Crystal record: TiNbIrCu (P4mm)

This crystal was modelled from TiNbRuCu (P4mm; itself made from TiRu by substitution) by replacing Ru by Ir.

Method
Structure relaxed by PBEsol in the program VASP. Relaxed separately: the machine-learned potential PET-OMat-S.

Computing times, on virtual CPUs of a shared server
Method | k-points | One run
PBEsol (VASP) | 12×12×6 | not given
r2SCAN (GPAW) | 12×12×6 | 99 s on 6 CPUs
PET-OMat-S | n/a | under 1 s on 1 CPU
One run is the wall time to compute the 4-atom cell from scratch, at fixed geometry with those k-points, plus any analysis of its bands, orbitals and charges, which differs between methods.

The plasma energy is the unscreened one, from the bands' slopes on the Fermi surface, which was sampled on a fine grid of its own, and not on the k-mesh. It is not the plasmon's energy, which is shifted by transitions between bands. Among metals that have been measured, Drude fits to optical data mostly come within 10% of such values for simple and noble metals. They are up to about 40% lower for transition metals and their compounds, and lower still for strongly correlated ones. The mean over directions is a root mean square, and can be far from the value in any one direction: here the values in the basal plane and along c differ by a factor of up to 2.1. Spin-orbit coupling can matter with Ir: in tests on metals with 5d elements, it lowered the plasma energy by 5% typically and 17% at most. The product ρλ of resistivity and mean free path follows from the Fermi surface alone, which was sampled on a fine grid of its own, and not on the k-mesh. It assumes one mean free path λ for all electrons, and gives neither ρ nor λ by itself. The smaller it is, the less resistivity a thin film's or wire's surfaces add. As a guide to real films it is rough: among metals that have been measured, fits to resistivity against thickness match it for some, and are larger for most, at times tenfold. The mean over directions is a harmonic one, and can be far from the value in any one direction: here the values in the basal plane and along c differ by a factor of up to 3.2. Spin-orbit coupling can matter with Ir: in tests on W and Pt, it raised ρλ by 10 to 25%.

Properties
Method | Formation energy (eV/atom) | Volume per atom (Å³) | Drude plasma energy (mean over directions), in eV | Resistivity times mean free path, ρλ (mean over directions), in 10⁻¹⁶ Ω m²
PBEsol | −0.331 | 14.67 | 3.72 | 14.1
PET-OMat-S | −0.335 | 15.22 | n/a | n/a

It has no band gap in PBEsol, and the states at the Fermi level are mainly Ti d and Nb d.

Stability
At 0 K, PBEsol finds no imaginary vibration at the zone centre.

Structure
The crystal is tetragonal (P4mm). Its primitive cell in POSCAR format:
TiNbIrCu
1.0
2.939 0 0
0 2.939 0
0 0 6.7936
Ti Cu Nb Ir
1 1 1 1
Direct
0 0 0.5047
0.5 0.5 0.7306
0 0 0.9932
0.5 0.5 0.2715